Relaxed structures: CuAl3

In CuAl3, one Al atom in 27 (next to 8 Al and 4 Cu) was replaced by Si, Ga or Sn. All runs used one cell of 36 atoms, in which the atoms and the lattice relaxed.

Si substituting for Al (next to 8 Al and 4 Cu) in CuAl3 (C2/m), 1 in 27, relaxed in PBEsol:
{"group": "C2/m", "cell": {"a": 14.315, "b": 8.39, "c": 9.299, "beta": 109.11}, "sites": [["Al", "4g", 0, 0.1695, 0], ["Al", "4i", 0.0009, 0, 0.2593], ["Al", "4i", 0.1645, 0.5, 0.9288], ["Al", "4i", 0.1653, 0, 0.6667], ["Al", "4i", 0.1676, 0.5, 0.4071], ["Al", "8j", 0.0008, 0.3339, 0.2581], ["Al", "8j", 0.1658, 0.3343, 0.6674], ["Al", "8j", 0.1662, 0.1662, 0.9273], ["Al", "8j", 0.1671, 0.1668, 0.407], ["Cu", "2d", 0, 0.5, 0.5], ["Cu", "4h", 0, 0.1677, 0.5], ["Cu", "4i", 0.167, 0, 0.1672], ["Cu", "8j", 0.1694, 0.3327, 0.1684], ["Si", "2b", 0, 0.5, 0]]}

Ga substituting for Al (next to 8 Al and 4 Cu) in CuAl3 (C2/m), 1 in 27, relaxed in PBEsol:
{"group": "C2/m", "cell": {"a": 14.334, "b": 8.402, "c": 9.314, "beta": 109.0}, "sites": [["Al", "4g", 0, 0.1671, 0], ["Al", "4i", 0.0005, 0, 0.2597], ["Al", "4i", 0.1653, 0, 0.6658], ["Al", "4i", 0.1659, 0.5, 0.9282], ["Al", "4i", 0.1674, 0.5, 0.4058], ["Al", "8j", 0.0008, 0.3331, 0.2597], ["Al", "8j", 0.1654, 0.3342, 0.666], ["Al", "8j", 0.1662, 0.1666, 0.9264], ["Al", "8j", 0.1673, 0.1665, 0.4067], ["Cu", "2d", 0, 0.5, 0.5], ["Cu", "4h", 0, 0.1673, 0.5], ["Cu", "4i", 0.1669, 0, 0.1664], ["Cu", "8j", 0.1715, 0.3303, 0.1693], ["Ga", "2b", 0, 0.5, 0]]}

Sn substituting for Al (next to 8 Al and 4 Cu) in CuAl3 (C2/m), 1 in 27, relaxed in PBEsol:
{"group": "C2/m", "cell": {"a": 14.574, "b": 8.394, "c": 9.387, "beta": 109.94}, "sites": [["Al", "4h", 0, 0.3385, 0.5], ["Al", "4i", 0.0007, 0.5, 0.7608], ["Al", "4i", 0.163, 0.5, 0.163], ["Al", "4i", 0.1683, 0, 0.9001], ["Al", "4i", 0.1723, 0, 0.4232], ["Al", "8j", 0.0006, 0.1699, 0.2323], ["Al", "8j", 0.164, 0.1658, 0.1602], ["Al", "8j", 0.1643, 0.3317, 0.4249], ["Al", "8j", 0.1683, 0.3335, 0.903], ["Cu", "2a", 0, 0, 0], ["Cu", "4g", 0, 0.3372, 0], ["Cu", "4i", 0.1656, 0.5, 0.6643], ["Cu", "8j", 0.1806, 0.1709, 0.6705], ["Sn", "2c", 0, 0, 0.5]]}
